Relaxed structures: Sn3Si7

Biaxial strain was applied to Sn3Si7 in the (001) plane. Positive strain is tensile. The atoms and the rest of the lattice relaxed, so that the only stress is the imposed one.

Sn3Si7 (I-4m2), relaxed in r2SCAN+rVV10 (our DFT code):
{"group": "I-4m2", "cell": {"a": 4.05, "c": 29.05}, "sites": [["Si", "2d", 0, 0.5, 0.75], ["Si", "4e", 0, 0, 0.2056], ["Si", "4e", 0, 0, 0.3832], ["Si", "4f", 0, 0.5, 0.161], ["Sn", "2a", 0, 0, 0], ["Sn", "4f", 0, 0.5, 0.5632]]}

Sn3Si7 (I-4m2), relaxed in MS1 (VASP):
{"group": "I-4m2", "cell": {"a": 4.052, "c": 29.232}, "sites": [["Si", "2d", 0, 0.5, 0.75], ["Si", "4e", 0, 0, 0.2054], ["Si", "4e", 0, 0, 0.3835], ["Si", "4f", 0, 0.5, 0.1607], ["Sn", "2a", 0, 0, 0], ["Sn", "4f", 0, 0.5, 0.5627]]}

Sn3Si7 (I-4m2), relaxed in HSE12s (our DFT code):
{"group": "I-4m2", "cell": {"a": 4.053, "c": 29.069}, "sites": [["Si", "2d", 0, 0.5, 0.75], ["Si", "4e", 0, 0, 0.2054], ["Si", "4e", 0, 0, 0.3837], ["Si", "4f", 0, 0.5, 0.1606], ["Sn", "2a", 0, 0, 0], ["Sn", "4f", 0, 0.5, 0.5628]]}

Sn3Si7 (I-4m2), -0.5% biaxial strain in the (001) plane, relaxed in r2SCAN (our DFT code):
{"group": "I-4m2", "cell": {"a": 4.04, "c": 29.246}, "sites": [["Si", "2c", 0, 0.5, 0.25], ["Si", "4e", 0, 0, 0.1168], ["Si", "4e", 0, 0, 0.2944], ["Si", "4f", 0, 0.5, 0.661], ["Sn", "2b", 0, 0, 0.5], ["Sn", "4f", 0, 0.5, 0.0632]]}

Sn3Si7 (I-4m2), -0.5% biaxial strain in the (001) plane, relaxed in PBEsol (our DFT code):
{"group": "I-4m2", "cell": {"a": 4.029, "c": 29.12}, "sites": [["Si", "2c", 0, 0.5, 0.25], ["Si", "4e", 0, 0, 0.1177], ["Si", "4e", 0, 0, 0.294], ["Si", "4f", 0, 0.5, 0.6617], ["Sn", "2b", 0, 0, 0.5], ["Sn", "4f", 0, 0.5, 0.0639]]}

Sn3Si7 (I-4m2), -0.5% biaxial strain in the (001) plane, relaxed in LDA (VASP):
{"group": "I-4m2", "cell": {"a": 4.01, "c": 28.933}, "sites": [["Si", "2c", 0, 0.5, 0.25], ["Si", "4e", 0, 0, 0.1171], ["Si", "4e", 0, 0, 0.2942], ["Si", "4f", 0, 0.5, 0.6613], ["Sn", "2b", 0, 0, 0.5], ["Sn", "4f", 0, 0.5, 0.0634]]}

Sn3Si7 (I-4m2), -0.5% biaxial strain in the (001) plane, relaxed in r2SCAN+rVV10 (our DFT code):
{"group": "I-4m2", "cell": {"a": 4.03, "c": 29.17}, "sites": [["Si", "2c", 0, 0.5, 0.25], ["Si", "4e", 0, 0, 0.1168], ["Si", "4e", 0, 0, 0.2944], ["Si", "4f", 0, 0.5, 0.661], ["Sn", "2b", 0, 0, 0.5], ["Sn", "4f", 0, 0.5, 0.0632]]}

Sn3Si7 (I-4m2), -0.5% biaxial strain in the (001) plane, relaxed in MS1 (VASP):
{"group": "I-4m2", "cell": {"a": 4.032, "c": 29.334}, "sites": [["Si", "2c", 0, 0.5, 0.25], ["Si", "4e", 0, 0, 0.1165], ["Si", "4e", 0, 0, 0.2946], ["Si", "4f", 0, 0.5, 0.6607], ["Sn", "2b", 0, 0, 0.5], ["Sn", "4f", 0, 0.5, 0.0627]]}

Sn3Si7 (I-4m2), -0.5% biaxial strain in the (001) plane, relaxed in HSE12s (our DFT code):
{"group": "I-4m2", "cell": {"a": 4.033, "c": 29.185}, "sites": [["Si", "2d", 0, 0.5, 0.75], ["Si", "4e", 0, 0, 0.2054], ["Si", "4e", 0, 0, 0.3837], ["Si", "4f", 0, 0.5, 0.1606], ["Sn", "2a", 0, 0, 0], ["Sn", "4f", 0, 0.5, 0.5628]]}

Sn3Si7 (I-4m2), -0.5% biaxial strain in the (001) plane, relaxed in HSE06 (our DFT code):
{"group": "I-4m2", "cell": {"a": 4.036, "c": 29.213}, "sites": [["Si", "2c", 0, 0.5, 0.25], ["Si", "4e", 0, 0, 0.1163], ["Si", "4e", 0, 0, 0.2947], ["Si", "4f", 0, 0.5, 0.6606], ["Sn", "2b", 0, 0, 0.5], ["Sn", "4f", 0, 0.5, 0.0628]]}

Sn3Si7 (I-4m2), -1% biaxial strain in the (001) plane, relaxed in r2SCAN (our DFT code):
{"group": "I-4m2", "cell": {"a": 4.02, "c": 29.364}, "sites": [["Si", "2c", 0, 0.5, 0.25], ["Si", "4e", 0, 0, 0.1168], ["Si", "4e", 0, 0, 0.2944], ["Si", "4f", 0, 0.5, 0.661], ["Sn", "2b", 0, 0, 0.5], ["Sn", "4f", 0, 0.5, 0.0632]]}

Sn3Si7 (I-4m2), -1% biaxial strain in the (001) plane, relaxed in PBEsol (our DFT code):
{"group": "I-4m2", "cell": {"a": 4.009, "c": 29.272}, "sites": [["Si", "2c", 0, 0.5, 0.25], ["Si", "4e", 0, 0, 0.1177], ["Si", "4e", 0, 0, 0.294], ["Si", "4f", 0, 0.5, 0.6617], ["Sn", "2b", 0, 0, 0.5], ["Sn", "4f", 0, 0.5, 0.064]]}

Sn3Si7 (I-4m2), -1% biaxial strain in the (001) plane, relaxed in LDA (VASP):
{"group": "I-4m2", "cell": {"a": 3.99, "c": 29.077}, "sites": [["Si", "2c", 0, 0.5, 0.25], ["Si", "4e", 0, 0, 0.1171], ["Si", "4e", 0, 0, 0.2942], ["Si", "4f", 0, 0.5, 0.6613], ["Sn", "2b", 0, 0, 0.5], ["Sn", "4f", 0, 0.5, 0.0635]]}

Sn3Si7 (I-4m2), -1% biaxial strain in the (001) plane, relaxed in r2SCAN+rVV10 (our DFT code):
{"group": "I-4m2", "cell": {"a": 4.009, "c": 29.292}, "sites": [["Si", "2c", 0, 0.5, 0.25], ["Si", "4e", 0, 0, 0.1168], ["Si", "4e", 0, 0, 0.2944], ["Si", "4f", 0, 0.5, 0.661], ["Sn", "2b", 0, 0, 0.5], ["Sn", "4f", 0, 0.5, 0.0632]]}

Sn3Si7 (I-4m2), -1% biaxial strain in the (001) plane, relaxed in MS1 (VASP):
{"group": "I-4m2", "cell": {"a": 4.012, "c": 29.437}, "sites": [["Si", "2d", 0, 0.5, 0.75], ["Si", "4e", 0, 0, 0.2054], ["Si", "4e", 0, 0, 0.3835], ["Si", "4f", 0, 0.5, 0.1607], ["Sn", "2a", 0, 0, 0], ["Sn", "4f", 0, 0.5, 0.5627]]}

Sn3Si7 (I-4m2), -1% biaxial strain in the (001) plane, relaxed in HSE12s (our DFT code):
{"group": "I-4m2", "cell": {"a": 4.012, "c": 29.297}, "sites": [["Si", "2c", 0, 0.5, 0.25], ["Si", "4e", 0, 0, 0.1164], ["Si", "4e", 0, 0, 0.2946], ["Si", "4f", 0, 0.5, 0.6606], ["Sn", "2b", 0, 0, 0.5], ["Sn", "4f", 0, 0.5, 0.0628]]}

Sn3Si7 (I-4m2), -1% biaxial strain in the (001) plane, relaxed in HSE06 (our DFT code):
{"group": "I-4m2", "cell": {"a": 4.016, "c": 29.326}, "sites": [["Si", "2d", 0, 0.5, 0.75], ["Si", "4e", 0, 0, 0.2053], ["Si", "4e", 0, 0, 0.3837], ["Si", "4f", 0, 0.5, 0.1606], ["Sn", "2a", 0, 0, 0], ["Sn", "4f", 0, 0.5, 0.5628]]}

Sn3Si7 (I-4m2), -1.5% biaxial strain in the (001) plane, relaxed in r2SCAN (our DFT code):
{"group": "I-4m2", "cell": {"a": 4.0, "c": 29.483}, "sites": [["Si", "2c", 0, 0.5, 0.25], ["Si", "4e", 0, 0, 0.1168], ["Si", "4e", 0, 0, 0.2944], ["Si", "4f", 0, 0.5, 0.6609], ["Sn", "2b", 0, 0, 0.5], ["Sn", "4f", 0, 0.5, 0.0632]]}

Sn3Si7 (I-4m2), -1.5% biaxial strain in the (001) plane, relaxed in PBEsol (our DFT code):
{"group": "I-4m2", "cell": {"a": 3.988, "c": 29.441}, "sites": [["Si", "2c", 0, 0.5, 0.25], ["Si", "4e", 0, 0, 0.1178], ["Si", "4e", 0, 0, 0.294], ["Si", "4f", 0, 0.5, 0.6617], ["Sn", "2b", 0, 0, 0.5], ["Sn", "4f", 0, 0.5, 0.0642]]}

Sn3Si7 (I-4m2), -1.5% biaxial strain in the (001) plane, relaxed in LDA (VASP):
{"group": "I-4m2", "cell": {"a": 3.97, "c": 29.24}, "sites": [["Si", "2c", 0, 0.5, 0.25], ["Si", "4e", 0, 0, 0.1171], ["Si", "4e", 0, 0, 0.2942], ["Si", "4f", 0, 0.5, 0.6613], ["Sn", "2b", 0, 0, 0.5], ["Sn", "4f", 0, 0.5, 0.0636]]}

Sn3Si7 (I-4m2), -1.5% biaxial strain in the (001) plane, relaxed in r2SCAN+rVV10 (our DFT code):
{"group": "I-4m2", "cell": {"a": 3.989, "c": 29.418}, "sites": [["Si", "2d", 0, 0.5, 0.75], ["Si", "4e", 0, 0, 0.2056], ["Si", "4e", 0, 0, 0.3832], ["Si", "4f", 0, 0.5, 0.161], ["Sn", "2a", 0, 0, 0], ["Sn", "4f", 0, 0.5, 0.5632]]}

Sn3Si7 (I-4m2), -1.5% biaxial strain in the (001) plane, relaxed in MS1 (VASP):
{"group": "I-4m2", "cell": {"a": 3.991, "c": 29.552}, "sites": [["Si", "2d", 0, 0.5, 0.75], ["Si", "4e", 0, 0, 0.2054], ["Si", "4e", 0, 0, 0.3834], ["Si", "4f", 0, 0.5, 0.1607], ["Sn", "2a", 0, 0, 0], ["Sn", "4f", 0, 0.5, 0.5628]]}

Sn3Si7 (I-4m2), -1.5% biaxial strain in the (001) plane, relaxed in HSE12s (our DFT code):
{"group": "I-4m2", "cell": {"a": 3.992, "c": 29.409}, "sites": [["Si", "2c", 0, 0.5, 0.25], ["Si", "4e", 0, 0, 0.1164], ["Si", "4e", 0, 0, 0.2946], ["Si", "4f", 0, 0.5, 0.6606], ["Sn", "2b", 0, 0, 0.5], ["Sn", "4f", 0, 0.5, 0.0629]]}

Sn3Si7 (I-4m2), -1.5% biaxial strain in the (001) plane, relaxed in HSE06 (our DFT code):
{"group": "I-4m2", "cell": {"a": 3.996, "c": 29.439}, "sites": [["Si", "2c", 0, 0.5, 0.25], ["Si", "4e", 0, 0, 0.1163], ["Si", "4e", 0, 0, 0.2946], ["Si", "4f", 0, 0.5, 0.6606], ["Sn", "2b", 0, 0, 0.5], ["Sn", "4f", 0, 0.5, 0.0628]]}

Sn3Si7 (I-4m2), -1.5% biaxial strain in the (001) plane, other dimensions held, relaxed in r2SCAN (our DFT code):
{"group": "I-4m2", "cell": {"a": 4.0, "c": 29.132}, "sites": [["Si", "2d", 0, 0.5, 0.75], ["Si", "4e", 0, 0, 0.2056], ["Si", "4e", 0, 0, 0.3831], ["Si", "4f", 0, 0.5, 0.1611], ["Sn", "2a", 0, 0, 0], ["Sn", "4f", 0, 0.5, 0.5633]]}

Sn3Si7 (I-4m2), -1.5% biaxial strain in the (001) plane, other dimensions held, relaxed in PBEsol (our DFT code):
{"group": "I-4m2", "cell": {"a": 3.988, "c": 28.984}, "sites": [["Si", "2c", 0, 0.5, 0.25], ["Si", "4e", 0, 0, 0.1179], ["Si", "4e", 0, 0, 0.2939], ["Si", "4f", 0, 0.5, 0.6618], ["Sn", "2b", 0, 0, 0.5], ["Sn", "4f", 0, 0.5, 0.0641]]}

Sn3Si7 (I-4m2), -1.5% biaxial strain in the (001) plane, other dimensions held, relaxed in LDA (VASP):
{"group": "I-4m2", "cell": {"a": 3.97, "c": 28.801}, "sites": [["Si", "2c", 0, 0.5, 0.25], ["Si", "4e", 0, 0, 0.1173], ["Si", "4e", 0, 0, 0.2942], ["Si", "4f", 0, 0.5, 0.6614], ["Sn", "2b", 0, 0, 0.5], ["Sn", "4f", 0, 0.5, 0.0636]]}

Sn3Si7 (I-4m2), -1.5% biaxial strain in the (001) plane, other dimensions held, relaxed in r2SCAN+rVV10 (our DFT code):
{"group": "I-4m2", "cell": {"a": 3.989, "c": 29.051}, "sites": [["Si", "2c", 0, 0.5, 0.25], ["Si", "4e", 0, 0, 0.1169], ["Si", "4e", 0, 0, 0.2944], ["Si", "4f", 0, 0.5, 0.6611], ["Sn", "2b", 0, 0, 0.5], ["Sn", "4f", 0, 0.5, 0.0633]]}

Sn3Si7 (I-4m2), -1.5% biaxial strain in the (001) plane, other dimensions held, relaxed in MS1 (VASP):
{"group": "I-4m2", "cell": {"a": 3.991, "c": 29.225}, "sites": [["Si", "2c", 0, 0.5, 0.25], ["Si", "4e", 0, 0, 0.1166], ["Si", "4e", 0, 0, 0.2946], ["Si", "4f", 0, 0.5, 0.6608], ["Sn", "2b", 0, 0, 0.5], ["Sn", "4f", 0, 0.5, 0.0627]]}

Sn3Si7 (I-4m2), -1.5% biaxial strain in the (001) plane, other dimensions held, relaxed in HSE12s (our DFT code):
{"group": "I-4m2", "cell": {"a": 3.992, "c": 29.074}, "sites": [["Si", "2c", 0, 0.5, 0.25], ["Si", "4e", 0, 0, 0.1165], ["Si", "4e", 0, 0, 0.2945], ["Si", "4f", 0, 0.5, 0.6608], ["Sn", "2b", 0, 0, 0.5], ["Sn", "4f", 0, 0.5, 0.063]]}

Sn3Si7 (I-4m2), -1.5% biaxial strain in the (001) plane, other dimensions held, relaxed in HSE06 (our DFT code):
{"group": "I-4m2", "cell": {"a": 3.996, "c": 29.1}, "sites": [["Si", "2d", 0, 0.5, 0.75], ["Si", "4e", 0, 0, 0.2054], ["Si", "4e", 0, 0, 0.3835], ["Si", "4f", 0, 0.5, 0.1607], ["Sn", "2a", 0, 0, 0], ["Sn", "4f", 0, 0.5, 0.5629]]}
